Relaxed structures: CaSiO3

In CaSiO3, one Ca atom in 8 was replaced by Ti, Nb or W. All runs used one cell of 40 atoms, in which the atoms and the lattice relaxed.

Ti substituting for Ca in CaSiO3 (Pm-3m), 1 in 8, spin-polarized, relaxed in r2SCAN (our DFT code):
{"group": "Pm-3m", "cell": {"a": 7.132}, "sites": [["Ca", "1b", 0.5, 0.5, 0.5], ["Ca", "3c", 0, 0.5, 0.5], ["Ca", "3d", 0, 0, 0.5], ["O", "12i", 0, 0.2489, 0.2489], ["O", "12j", 0.2497, 0.2497, 0.5], ["Si", "8g", 0.2495, 0.2495, 0.2495], ["Ti", "1a", 0, 0, 0]]}

Ti substituting for Ca in CaSiO3 (Pm-3m), 1 in 8, spin-polarized, relaxed in PBEsol (our DFT code):
{"group": "Pm-3m", "cell": {"a": 7.13}, "sites": [["Ca", "1b", 0.5, 0.5, 0.5], ["Ca", "3c", 0, 0.5, 0.5], ["Ca", "3d", 0, 0, 0.5], ["O", "12i", 0, 0.2487, 0.2487], ["O", "12j", 0.2497, 0.2497, 0.5], ["Si", "8g", 0.2495, 0.2495, 0.2495], ["Ti", "1a", 0, 0, 0]]}

Ti substituting for Ca in CaSiO3 (Pm-3m), 1 in 8, spin-polarized, relaxed in r2SCAN+D3(BJ) (our DFT code):
{"group": "Pm-3m", "cell": {"a": 7.109}, "sites": [["Ca", "1b", 0.5, 0.5, 0.5], ["Ca", "3c", 0, 0.5, 0.5], ["Ca", "3d", 0, 0, 0.5], ["O", "12i", 0, 0.2489, 0.2489], ["O", "12j", 0.2497, 0.2497, 0.5], ["Si", "8g", 0.2495, 0.2495, 0.2495], ["Ti", "1a", 0, 0, 0]]}

Ti substituting for Ca in CaSiO3 (Pm-3m), 1 in 8, spin-polarized, relaxed in mBEEF (VASP):
{"group": "Pm-3m", "cell": {"a": 7.145}, "sites": [["Ca", "1b", 0.5, 0.5, 0.5], ["Ca", "3c", 0, 0.5, 0.5], ["Ca", "3d", 0, 0, 0.5], ["O", "12i", 0, 0.2486, 0.2486], ["O", "12j", 0.2496, 0.2496, 0.5], ["Si", "8g", 0.2493, 0.2493, 0.2493], ["Ti", "1a", 0, 0, 0]]}

Ti substituting for Ca in CaSiO3 (Pm-3m), 1 in 8, spin-polarized, relaxed in HISS (our DFT code):
{"group": "Pm-3m", "cell": {"a": 7.096}, "sites": [["Ca", "1b", 0.5, 0.5, 0.5], ["Ca", "3c", 0, 0.5, 0.5], ["Ca", "3d", 0, 0, 0.5], ["O", "12i", 0, 0.249, 0.249], ["O", "12j", 0.2497, 0.2497, 0.5], ["Si", "8g", 0.2496, 0.2496, 0.2496], ["Ti", "1a", 0, 0, 0]]}

Ti substituting for Ca in CaSiO3 (Pm-3m), 1 in 8, spin-polarized, relaxed in HSE06 (our DFT code):
{"group": "Pm-3m", "cell": {"a": 7.125}, "sites": [["Ca", "1b", 0.5, 0.5, 0.5], ["Ca", "3c", 0, 0.5, 0.5], ["Ca", "3d", 0, 0, 0.5], ["O", "12i", 0, 0.249, 0.249], ["O", "12j", 0.2497, 0.2497, 0.5], ["Si", "8g", 0.2495, 0.2495, 0.2495], ["Ti", "1a", 0, 0, 0]]}

Nb substituting for Ca in CaSiO3 (Pm-3m), 1 in 8, spin-polarized, relaxed in r2SCAN (our DFT code):
{"group": "Pm-3m", "cell": {"a": 7.15}, "sites": [["Ca", "1b", 0.5, 0.5, 0.5], ["Ca", "3c", 0, 0.5, 0.5], ["Ca", "3d", 0, 0, 0.5], ["Nb", "1a", 0, 0, 0], ["O", "12i", 0, 0.2514, 0.2514], ["O", "12j", 0.2505, 0.2505, 0.5], ["Si", "8g", 0.2507, 0.2507, 0.2507]]}

Nb substituting for Ca in CaSiO3 (Pm-3m), 1 in 8, spin-polarized, relaxed in PBEsol (our DFT code):
{"group": "Pm-3m", "cell": {"a": 7.151}, "sites": [["Ca", "1b", 0.5, 0.5, 0.5], ["Ca", "3c", 0, 0.5, 0.5], ["Ca", "3d", 0, 0, 0.5], ["Nb", "1a", 0, 0, 0], ["O", "12i", 0, 0.2506, 0.2506], ["O", "12j", 0.2503, 0.2503, 0.5], ["Si", "8g", 0.2506, 0.2506, 0.2506]]}

Nb substituting for Ca in CaSiO3 (Pm-3m), 1 in 8, spin-polarized, relaxed in r2SCAN+D3(BJ) (our DFT code):
{"group": "Pm-3m", "cell": {"a": 7.127}, "sites": [["Ca", "1b", 0.5, 0.5, 0.5], ["Ca", "3c", 0, 0.5, 0.5], ["Ca", "3d", 0, 0, 0.5], ["Nb", "1a", 0, 0, 0], ["O", "12i", 0, 0.2514, 0.2514], ["O", "12j", 0.2505, 0.2505, 0.5], ["Si", "8g", 0.2507, 0.2507, 0.2507]]}

Nb substituting for Ca in CaSiO3 (Pm-3m), 1 in 8, spin-polarized, relaxed in mBEEF (VASP):
{"group": "Pm-3m", "cell": {"a": 7.168}, "sites": [["Ca", "1b", 0.5, 0.5, 0.5], ["Ca", "3c", 0, 0.5, 0.5], ["Ca", "3d", 0, 0, 0.5], ["Nb", "1a", 0, 0, 0], ["O", "12i", 0, 0.2507, 0.2507], ["O", "12j", 0.2502, 0.2502, 0.5], ["Si", "8g", 0.2505, 0.2505, 0.2505]]}

W substituting for Ca in CaSiO3 (Pm-3m), 1 in 8, spin-polarized, relaxed in r2SCAN (our DFT code):
{"group": "Pm-3m", "cell": {"a": 7.153}, "sites": [["Ca", "1b", 0.5, 0.5, 0.5], ["Ca", "3c", 0, 0.5, 0.5], ["Ca", "3d", 0, 0, 0.5], ["O", "12i", 0, 0.252, 0.252], ["O", "12j", 0.2506, 0.2506, 0.5], ["Si", "8g", 0.2507, 0.2507, 0.2507], ["W", "1a", 0, 0, 0]]}

W substituting for Ca in CaSiO3 (Pm-3m), 1 in 8, spin-polarized, relaxed in PBEsol (our DFT code):
{"group": "Pm-3m", "cell": {"a": 7.151}, "sites": [["Ca", "1b", 0.5, 0.5, 0.5], ["Ca", "3c", 0, 0.5, 0.5], ["Ca", "3d", 0, 0, 0.5], ["O", "12i", 0, 0.2518, 0.2518], ["O", "12j", 0.2505, 0.2505, 0.5], ["Si", "8g", 0.2506, 0.2506, 0.2506], ["W", "1a", 0, 0, 0]]}

W substituting for Ca in CaSiO3 (Pm-3m), 1 in 8, spin-polarized, relaxed in r2SCAN+D3(BJ) (our DFT code):
{"group": "Pm-3m", "cell": {"a": 7.13}, "sites": [["Ca", "1b", 0.5, 0.5, 0.5], ["Ca", "3c", 0, 0.5, 0.5], ["Ca", "3d", 0, 0, 0.5], ["O", "12i", 0, 0.252, 0.252], ["O", "12j", 0.2505, 0.2505, 0.5], ["Si", "8g", 0.2507, 0.2507, 0.2507], ["W", "1a", 0, 0, 0]]}

W substituting for Ca in CaSiO3 (Pm-3m), 1 in 8, spin-polarized, relaxed in mBEEF (VASP):
{"group": "Pm-3m", "cell": {"a": 7.167}, "sites": [["Ca", "1b", 0.5, 0.5, 0.5], ["Ca", "3c", 0, 0.5, 0.5], ["Ca", "3d", 0, 0, 0.5], ["O", "12i", 0, 0.2518, 0.2518], ["O", "12j", 0.2504, 0.2504, 0.5], ["Si", "8g", 0.2505, 0.2505, 0.2505], ["W", "1a", 0, 0, 0]]}
